Cubic TaCoPtAl from first principles

TaCoPtAl was derived from TiCoPtAl (F-43m) by replacing Ti by Ta.

The geometry is from r2SCAN (VASP, 450 eV cutoff) under symmetry constraints. Values from PBEsol (GPAW), the machine-learned potential MACE-MPA-0 and SCAN (VASP) follow a separate relaxation.

Computing times, on virtual CPUs of a shared Intel Xeon server
Method | k-points | One run
r2SCAN (VASP) | 12×12×12 | not given
PBEsol (GPAW) | 12×12×12 | 2.7 min on 2 CPUs
SCAN (VASP) | 12×12×12 | not given
r2SCAN-L (VASP) | 12×12×12 | not given
RPA@PBEsol (VASP) | n/a | not given
MACE-MPA-0 | n/a | under 1 s on 1 CPU
PBEsol+DMFT (w2dynamics) | 16×16×16 | not given
One run is the wall time to compute the 4-atom cell from scratch, at fixed geometry with those k-points, plus any analysis of its bands, orbitals and charges, which differs between methods. The RPA's time for a cell covers about twenty starts of its program, on the primitive cell and several k-meshes, which count as one run. DMFT's k-points and times are for primitive cells, which can have fewer atoms, and one run covers its bands and all the iterations of its loop.

A machine-learned potential finds that this structure, once disturbed, distorts and gains at least 45 meV per atom. r2SCAN tends to overstate a metal's moments. Optical values are for the mean permittivity over polarisations, from direct transitions, broadened by 0.1 eV or more, and lack excitons, local fields and phonons. They have a k-mesh of their own (22×22×22), which can leave them a few per cent off. Free electrons have Gaussian fillings of 0.2 eV here, and an assumed damping of 0.1 eV. In tests on known metals, the reflectance of orange or red light was typically 5 points off, but up to 30 in coloured ones such as copper and gold. In tests on known crystals, the index and extinction at 193 nm were typically 0.1 off, and at times 0.6. The density of states is a broadened average over interpolated bands, and can be 20% or more from the value at the Fermi level itself. The spins were started parallel, and another order may lie lower.

{"space_group": "F-43m (No. 216)", "abc_angstrom": [6.179, 6.179, 6.179], "angles": [90, 90, 90], "sites": [["Al", "4b", 0, 0, 0.5], ["Ta", "4a", 0, 0, 0], ["Co", "4c", 0.25, 0.25, 0.25], ["Pt", "4d", 0.25, 0.25, 0.75]]}

At 0 K, MACE-MPA-0 finds it unstable against strain. The RPA's numerical error is about 5 meV per atom in a crystal with a clear gap and 15 in one without (40 in a magnetic metal), or at times three times that, so it doesn't resolve smaller differences. Its formation energies count from magnetic elements whose own energies can be 0.1 to 0.2 eV per atom off. In RPA@PBEsol (VASP), at the r2SCAN geometry and so with some strain energy, this crystal's formation energy from the elements is −0.474 eV/atom.

Property | r2SCAN | PBEsol | MACE-MPA-0 | SCAN
Formation energy (eV/atom) | −0.553 | −0.472 | −0.490 | −0.734
Spin moment per atom (μB) | 0.43 | 0.30 | n/a | 0.47
Volume per atom (Å³) | 14.74 | 14.45 | 14.59 | 14.44
Reflectance at 589 nm (%) | 47.7 | 45.4 | n/a | 43.1
Refractive index at 589 nm | 4.45 | 2.98 | n/a | 4.18
Extinction coefficient at 193 nm | 2.27 | 2.20 | n/a | 2.23
Density of states at E_F (states/eV per atom) | 0.65 | 0.86 | n/a | 0.56

It has no band gap in r2SCAN. Dynamical mean-field theory (PBEsol+DMFT in w2dynamics; U = 7.3 eV and J = 0.88 eV on Co d) describes the paramagnet at 600 K. Such results depend on U and J. The paramagnet is a metal whose quasiparticles are damped, so its mass enhancement is rough. It has a mass enhancement of 2.0 and unscreened d moments of up to 0.9 μB.